Relaxed structures: Fe

The outermost plane of Fe on both faces of a (001) film of Fe was replaced by Co or Ni. The film has 5 atoms in its cell. They relaxed, at the in-plane lattice that an earlier step gave it.

A (001) film of Fe, about 8 Å thick, relaxed in PBEsol (GPAW) (doubtful):
5
Lattice="2.4061 0 0 0 2.4061 0 0 0 19.8047" pbc="T T F"
Fe 1.203 1.203 6.53
Fe 0 0 8.162
Fe 1.203 1.203 9.902
Fe 0 0 11.642
Fe 1.203 1.203 13.275

A (001) film of Fe, about 8 Å thick, with Co for the outermost Fe, spin-polarized, relaxed in PBEsol (GPAW) (doubtful: the cells may be in different spin or electronic states, so their differences needn't come from the stated change):
5
Lattice="2.4061 0 0 0 2.4061 0 0 0 19.6715" pbc="T T F"
Co 1.203 1.203 6.015
Fe 0 0 7.877
Fe 1.203 1.203 9.836
Fe 0 0 11.794
Co 1.203 1.203 13.657

A (001) film of Fe, about 8 Å thick, with Ni for the outermost Fe, spin-polarized, relaxed in PBEsol (GPAW) (doubtful: the cells may be in different spin or electronic states, so their differences needn't come from the stated change):
5
Lattice="2.4061 0 0 0 2.4061 0 0 0 19.6715" pbc="T T F"
Ni 1.203 1.203 6.121
Fe 0 0 7.873
Fe 1.203 1.203 9.836
Fe 0 0 11.799
Ni 1.203 1.203 13.55
